Relaxed structures: Fe4IrPdGe2

In Fe4IrPdGe2, every Fe atom was replaced by Ni or Ru. Each began in the structure of Fe4IrPdGe2, and the atoms and the lattice relaxed within its symmetry.

Fe4IrPdGe2 (P-4m2), spin-polarized, relaxed in HSE06 (doubtful):
{"group": "P-4m2", "cell": {"a": 4.198, "c": 6.028}, "sites": [["Fe", "1a", 0, 0, 0], ["Fe", "1c", 0.5, 0.5, 0.5], ["Fe", "2g", 0, 0.5, 0.2551], ["Ge", "2g", 0, 0.5, 0.7501], ["Ir", "1d", 0, 0, 0.5], ["Pd", "1b", 0.5, 0.5, 0]]}

Fe4IrPdGe2 (P-4m2), spin-polarized, relaxed in HSE03 (doubtful):
{"group": "P-4m2", "cell": {"a": 4.204, "c": 6.031}, "sites": [["Fe", "1a", 0, 0, 0], ["Fe", "1c", 0.5, 0.5, 0.5], ["Fe", "2g", 0, 0.5, 0.2555], ["Ge", "2g", 0, 0.5, 0.7499], ["Ir", "1d", 0, 0, 0.5], ["Pd", "1b", 0.5, 0.5, 0]]}

Ni4IrPdGe2 (P-4m2), unstable to distortion according to a learned potential, relaxed in HSE06:
{"group": "P-4m2", "cell": {"a": 3.783, "c": 6.838}, "sites": [["Ge", "2g", 0, 0.5, 0.7461], ["Ir", "1d", 0, 0, 0.5], ["Ni", "1a", 0, 0, 0], ["Ni", "1c", 0.5, 0.5, 0.5], ["Ni", "2g", 0, 0.5, 0.2506], ["Pd", "1b", 0.5, 0.5, 0]]}

Ni4IrPdGe2 (P-4m2), unstable to distortion according to a learned potential, relaxed in HSE03:
{"group": "P-4m2", "cell": {"a": 3.784, "c": 6.856}, "sites": [["Ge", "2g", 0, 0.5, 0.7463], ["Ir", "1d", 0, 0, 0.5], ["Ni", "1a", 0, 0, 0], ["Ni", "1c", 0.5, 0.5, 0.5], ["Ni", "2g", 0, 0.5, 0.2509], ["Pd", "1b", 0.5, 0.5, 0]]}

Ru4IrPdGe2 (P-4m2), relaxed in HSE06:
{"group": "P-4m2", "cell": {"a": 3.834, "c": 7.447}, "sites": [["Ge", "2g", 0, 0.5, 0.748], ["Ir", "1d", 0, 0, 0.5], ["Pd", "1b", 0.5, 0.5, 0], ["Ru", "1a", 0, 0, 0], ["Ru", "1c", 0.5, 0.5, 0.5], ["Ru", "2g", 0, 0.5, 0.253]]}

Ru4IrPdGe2 (P-4m2), relaxed in HSE03:
{"group": "P-4m2", "cell": {"a": 3.835, "c": 7.462}, "sites": [["Ge", "2g", 0, 0.5, 0.7482], ["Ir", "1d", 0, 0, 0.5], ["Pd", "1b", 0.5, 0.5, 0], ["Ru", "1a", 0, 0, 0], ["Ru", "1c", 0.5, 0.5, 0.5], ["Ru", "2g", 0, 0.5, 0.2529]]}

Ru4IrPdGe2 (P-4m2), held on the lattice of Fe4IrPdGe2, relaxed in PBEsol:
{"group": "P-4m2", "cell": {"a": 3.892, "c": 6.647}, "sites": [["Ge", "2g", 0, 0.5, 0.7483], ["Ir", "1d", 0, 0, 0.5], ["Pd", "1b", 0.5, 0.5, 0], ["Ru", "1a", 0, 0, 0], ["Ru", "1c", 0.5, 0.5, 0.5], ["Ru", "2g", 0, 0.5, 0.2489]]}

Ru4IrPdGe2 (P-4m2), held on the lattice of Fe4IrPdGe2, relaxed in HSE06 (doubtful: it relaxed to a cell whose proportions differ from the given one's by over 8%):
{"group": "P-4m2", "cell": {"a": 4.132, "c": 6.381}, "sites": [["Ge", "2g", 0, 0.5, 0.7415], ["Ir", "1d", 0, 0, 0.5], ["Pd", "1b", 0.5, 0.5, 0], ["Ru", "1a", 0, 0, 0], ["Ru", "1c", 0.5, 0.5, 0.5], ["Ru", "2g", 0, 0.5, 0.2428]]}

Ru4IrPdGe2 (P-4m2), held on the lattice of Fe4IrPdGe2, relaxed in HSE03 (doubtful: it relaxed to a cell whose proportions differ from the given one's by over 8%):
{"group": "P-4m2", "cell": {"a": 4.132, "c": 6.398}, "sites": [["Ge", "2g", 0, 0.5, 0.7421], ["Ir", "1d", 0, 0, 0.5], ["Pd", "1b", 0.5, 0.5, 0], ["Ru", "1a", 0, 0, 0], ["Ru", "1c", 0.5, 0.5, 0.5], ["Ru", "2g", 0, 0.5, 0.2433]]}
